Relaxed structures: Cd3Zn2S3Se2

In Cd3Zn2S3Se2, every Cd atom was replaced by Mg, Hg or Pb. Each began in the structure of Cd3Zn2S3Se2, and the atoms and the lattice relaxed within its symmetry.

Pb3Zn2S3Se2 (R3m), unstable to distortion according to a learned potential, relaxed in PBEsol (VASP):
{"group": "R3m", "cell": {"a": 4.046, "c": 60.525}, "sites": [["Pb", "3a", 0, 0, 0.2003], ["Pb", "3a", 0, 0, 0.4046], ["Pb", "3a", 0, 0, 0.9964], ["S", "3a", 0, 0, 0.0476], ["S", "3a", 0, 0, 0.6397], ["S", "3a", 0, 0, 0.8437], ["Se", "3a", 0, 0, 0.2549], ["Se", "3a", 0, 0, 0.4588], ["Zn", "3a", 0, 0, 0.6001], ["Zn", "3a", 0, 0, 0.804]]}

Pb3Zn2S3Se2 (R3m), held on the lattice of Cd3Zn2S3Se2, relaxed in PBEsol (VASP):
{"group": "R3m", "cell": {"a": 4.065, "c": 49.919}, "sites": [["Pb", "3a", 0, 0, 0.2043], ["Pb", "3a", 0, 0, 0.4059], ["Pb", "3a", 0, 0, 0.9941], ["S", "3a", 0, 0, 0.0475], ["S", "3a", 0, 0, 0.6361], ["S", "3a", 0, 0, 0.8467], ["Se", "3a", 0, 0, 0.2629], ["Se", "3a", 0, 0, 0.463], ["Zn", "3a", 0, 0, 0.588], ["Zn", "3a", 0, 0, 0.8015]]}
